Relaxed structures: W4ReMo3Sn4

In W4ReMo3Sn4, every Mo atom was replaced by Cr, Nb or Ta. Each began in the structure of W4ReMo3Sn4, and the atoms and the lattice relaxed within its symmetry.

W4Cr3ReSn4 (Amm2), relaxed in PBEsol:
{"group": "Amm2", "cell": {"a": 4.383, "b": 4.383, "c": 21.386}, "sites": [["Cr", "2a", 0, 0, 0.6473], ["Cr", "2b", 0.5, 0, 0.1474], ["Cr", "2b", 0.5, 0, 0.8523], ["Re", "2a", 0, 0, 0.3536], ["Sn", "2a", 0, 0, 0.0683], ["Sn", "2a", 0, 0, 0.935], ["Sn", "2b", 0.5, 0, 0.4352], ["Sn", "2b", 0.5, 0, 0.5686], ["W", "2a", 0, 0, 0.2093], ["W", "2a", 0, 0, 0.7865], ["W", "2b", 0.5, 0, 0.2865], ["W", "2b", 0.5, 0, 0.7099]]}

W4Cr3ReSn4 (Amm2), relaxed in r2SCAN+rVV10:
{"group": "Amm2", "cell": {"a": 4.391, "b": 4.391, "c": 21.414}, "sites": [["Cr", "2a", 0, 0, 0.6468], ["Cr", "2b", 0.5, 0, 0.1469], ["Cr", "2b", 0.5, 0, 0.8526], ["Re", "2a", 0, 0, 0.3538], ["Sn", "2a", 0, 0, 0.0682], ["Sn", "2a", 0, 0, 0.935], ["Sn", "2b", 0.5, 0, 0.4352], ["Sn", "2b", 0.5, 0, 0.5685], ["W", "2a", 0, 0, 0.2093], ["W", "2a", 0, 0, 0.7869], ["W", "2b", 0.5, 0, 0.2869], ["W", "2b", 0.5, 0, 0.7099]]}

W4Cr3ReSn4 (Amm2), relaxed in HSE06:
{"group": "Amm2", "cell": {"a": 4.381, "b": 4.381, "c": 21.448}, "sites": [["Cr", "2a", 0, 0, 0.6465], ["Cr", "2b", 0.5, 0, 0.1467], ["Cr", "2b", 0.5, 0, 0.8522], ["Re", "2a", 0, 0, 0.3539], ["Sn", "2a", 0, 0, 0.0682], ["Sn", "2a", 0, 0, 0.9353], ["Sn", "2b", 0.5, 0, 0.4355], ["Sn", "2b", 0.5, 0, 0.5686], ["W", "2a", 0, 0, 0.2089], ["W", "2a", 0, 0, 0.7875], ["W", "2b", 0.5, 0, 0.2876], ["W", "2b", 0.5, 0, 0.7092]]}

W4Nb3ReSn4 (Amm2), relaxed in PBEsol:
{"group": "Amm2", "cell": {"a": 4.545, "b": 4.548, "c": 22.122}, "sites": [["Nb", "2a", 0, 0, 0.6468], ["Nb", "2b", 0.5, 0, 0.147], ["Nb", "2b", 0.5, 0, 0.8558], ["Re", "2a", 0, 0, 0.3498], ["Sn", "2a", 0, 0, 0.0633], ["Sn", "2a", 0, 0, 0.9341], ["Sn", "2b", 0.5, 0, 0.4342], ["Sn", "2b", 0.5, 0, 0.5635], ["W", "2a", 0, 0, 0.2151], ["W", "2a", 0, 0, 0.7871], ["W", "2b", 0.5, 0, 0.2871], ["W", "2b", 0.5, 0, 0.7164]]}

W4Nb3ReSn4 (Amm2), relaxed in r2SCAN+rVV10:
{"group": "Amm2", "cell": {"a": 4.568, "b": 4.571, "c": 22.081}, "sites": [["Nb", "2a", 0, 0, 0.6464], ["Nb", "2b", 0.5, 0, 0.1466], ["Nb", "2b", 0.5, 0, 0.8563], ["Re", "2a", 0, 0, 0.3499], ["Sn", "2a", 0, 0, 0.0634], ["Sn", "2a", 0, 0, 0.9339], ["Sn", "2b", 0.5, 0, 0.434], ["Sn", "2b", 0.5, 0, 0.5635], ["W", "2a", 0, 0, 0.215], ["W", "2a", 0, 0, 0.7874], ["W", "2b", 0.5, 0, 0.2874], ["W", "2b", 0.5, 0, 0.7163]]}

W4Nb3ReSn4 (Amm2), relaxed in HSE06:
{"group": "Amm2", "cell": {"a": 4.572, "b": 4.576, "c": 22.028}, "sites": [["Nb", "2a", 0, 0, 0.6464], ["Nb", "2b", 0.5, 0, 0.1466], ["Nb", "2b", 0.5, 0, 0.8564], ["Re", "2a", 0, 0, 0.3495], ["Sn", "2a", 0, 0, 0.0637], ["Sn", "2a", 0, 0, 0.9338], ["Sn", "2b", 0.5, 0, 0.4339], ["Sn", "2b", 0.5, 0, 0.5638], ["W", "2a", 0, 0, 0.2147], ["W", "2a", 0, 0, 0.7877], ["W", "2b", 0.5, 0, 0.2876], ["W", "2b", 0.5, 0, 0.7159]]}

W4Ta3ReSn4 (Amm2), relaxed in PBEsol:
{"group": "Amm2", "cell": {"a": 4.554, "b": 4.556, "c": 22.101}, "sites": [["Re", "2a", 0, 0, 0.3496], ["Sn", "2a", 0, 0, 0.0635], ["Sn", "2a", 0, 0, 0.9339], ["Sn", "2b", 0.5, 0, 0.434], ["Sn", "2b", 0.5, 0, 0.5637], ["Ta", "2a", 0, 0, 0.647], ["Ta", "2b", 0.5, 0, 0.1471], ["Ta", "2b", 0.5, 0, 0.8556], ["W", "2a", 0, 0, 0.2151], ["W", "2a", 0, 0, 0.7872], ["W", "2b", 0.5, 0, 0.2871], ["W", "2b", 0.5, 0, 0.7163]]}

W4Ta3ReSn4 (Amm2), relaxed in r2SCAN+rVV10:
{"group": "Amm2", "cell": {"a": 4.574, "b": 4.577, "c": 22.022}, "sites": [["Re", "2a", 0, 0, 0.3498], ["Sn", "2a", 0, 0, 0.0637], ["Sn", "2a", 0, 0, 0.9338], ["Sn", "2b", 0.5, 0, 0.4339], ["Sn", "2b", 0.5, 0, 0.5639], ["Ta", "2a", 0, 0, 0.6465], ["Ta", "2b", 0.5, 0, 0.1467], ["Ta", "2b", 0.5, 0, 0.8561], ["W", "2a", 0, 0, 0.2148], ["W", "2a", 0, 0, 0.7874], ["W", "2b", 0.5, 0, 0.2874], ["W", "2b", 0.5, 0, 0.716]]}

W4Ta3ReSn4 (Amm2), relaxed in HSE06:
{"group": "Amm2", "cell": {"a": 4.581, "b": 4.584, "c": 22.016}, "sites": [["Re", "2a", 0, 0, 0.3494], ["Sn", "2a", 0, 0, 0.0637], ["Sn", "2a", 0, 0, 0.9337], ["Sn", "2b", 0.5, 0, 0.4338], ["Sn", "2b", 0.5, 0, 0.5639], ["Ta", "2a", 0, 0, 0.6465], ["Ta", "2b", 0.5, 0, 0.1468], ["Ta", "2b", 0.5, 0, 0.8562], ["W", "2a", 0, 0, 0.2147], ["W", "2a", 0, 0, 0.7877], ["W", "2b", 0.5, 0, 0.2876], ["W", "2b", 0.5, 0, 0.7159]]}

W4Ta3ReSn4 (Amm2), held on the lattice of W4ReMo3Sn4, relaxed in r2SCAN:
{"group": "Amm2", "cell": {"a": 4.499, "b": 4.498, "c": 21.997}, "sites": [["Re", "2a", 0, 0, 0.6484], ["Sn", "2a", 0, 0, 0.0651], ["Sn", "2a", 0, 0, 0.9379], ["Sn", "2b", 0.5, 0, 0.4376], ["Sn", "2b", 0.5, 0, 0.5649], ["Ta", "2a", 0, 0, 0.3543], ["Ta", "2b", 0.5, 0, 0.1435], ["Ta", "2b", 0.5, 0, 0.8541], ["W", "2a", 0, 0, 0.2125], ["W", "2a", 0, 0, 0.7851], ["W", "2b", 0.5, 0, 0.284], ["W", "2b", 0.5, 0, 0.7125]]}

W4Ta3ReSn4 (Amm2), held on the lattice of W4ReMo3Sn4, relaxed in PBEsol:
{"group": "Amm2", "cell": {"a": 4.471, "b": 4.471, "c": 21.927}, "sites": [["Re", "2a", 0, 0, 0.648], ["Sn", "2a", 0, 0, 0.0647], ["Sn", "2a", 0, 0, 0.9383], ["Sn", "2b", 0.5, 0, 0.4379], ["Sn", "2b", 0.5, 0, 0.5646], ["Ta", "2a", 0, 0, 0.3543], ["Ta", "2b", 0.5, 0, 0.1437], ["Ta", "2b", 0.5, 0, 0.8541], ["W", "2a", 0, 0, 0.2127], ["W", "2a", 0, 0, 0.785], ["W", "2b", 0.5, 0, 0.2839], ["W", "2b", 0.5, 0, 0.7128]]}

W4Ta3ReSn4 (Amm2), held on the lattice of W4ReMo3Sn4, relaxed in r2SCAN+rVV10:
{"group": "Amm2", "cell": {"a": 4.485, "b": 4.485, "c": 21.922}, "sites": [["Re", "2a", 0, 0, 0.648], ["Sn", "2a", 0, 0, 0.0649], ["Sn", "2a", 0, 0, 0.9381], ["Sn", "2b", 0.5, 0, 0.4378], ["Sn", "2b", 0.5, 0, 0.5648], ["Ta", "2a", 0, 0, 0.3545], ["Ta", "2b", 0.5, 0, 0.1434], ["Ta", "2b", 0.5, 0, 0.8543], ["W", "2a", 0, 0, 0.2125], ["W", "2a", 0, 0, 0.7851], ["W", "2b", 0.5, 0, 0.284], ["W", "2b", 0.5, 0, 0.7125]]}

W4Ta3ReSn4 (Amm2), held on the lattice of W4ReMo3Sn4, relaxed in HSE06:
{"group": "Amm2", "cell": {"a": 4.481, "b": 4.481, "c": 21.885}, "sites": [["Re", "2a", 0, 0, 0.6484], ["Sn", "2a", 0, 0, 0.0649], ["Sn", "2a", 0, 0, 0.9382], ["Sn", "2b", 0.5, 0, 0.4379], ["Sn", "2b", 0.5, 0, 0.5648], ["Ta", "2a", 0, 0, 0.3545], ["Ta", "2b", 0.5, 0, 0.1433], ["Ta", "2b", 0.5, 0, 0.8543], ["W", "2a", 0, 0, 0.2123], ["W", "2a", 0, 0, 0.7852], ["W", "2b", 0.5, 0, 0.284], ["W", "2b", 0.5, 0, 0.7123]]}
